Relaxed structures: AlBN2

Hydrostatic pressure was applied to AlBN2. The atoms and the lattice relaxed at each pressure.

AlBN2 (Pmmn), at 1.5 GPa, relaxed in rev-vdW-DF2 (VASP):
{"group": "Pmmn", "origin": 2, "cell": {"a": 2.765, "b": 5.27, "c": 5.055}, "sites": [["Al", "2a", 0.25, 0.25, 0.1049], ["B", "2b", 0.25, 0.75, 0.4024], ["N", "2a", 0.25, 0.25, 0.4626], ["N", "2b", 0.25, 0.75, 0.1139]]}

AlBN2 (Pmmn), at 3 GPa, relaxed in rev-vdW-DF2 (VASP):
{"group": "Pmmn", "origin": 2, "cell": {"a": 2.761, "b": 5.15, "c": 5.057}, "sites": [["Al", "2a", 0.25, 0.25, 0.1048], ["B", "2b", 0.25, 0.75, 0.4035], ["N", "2a", 0.25, 0.25, 0.462], ["N", "2b", 0.25, 0.75, 0.1147]]}

AlBN2 (Pmmn), at 6 GPa, relaxed in rev-vdW-DF2 (VASP):
{"group": "Pmmn", "origin": 2, "cell": {"a": 2.756, "b": 4.965, "c": 5.061}, "sites": [["Al", "2a", 0.25, 0.25, 0.1046], ["B", "2b", 0.25, 0.75, 0.4052], ["N", "2a", 0.25, 0.25, 0.461], ["N", "2b", 0.25, 0.75, 0.116]]}
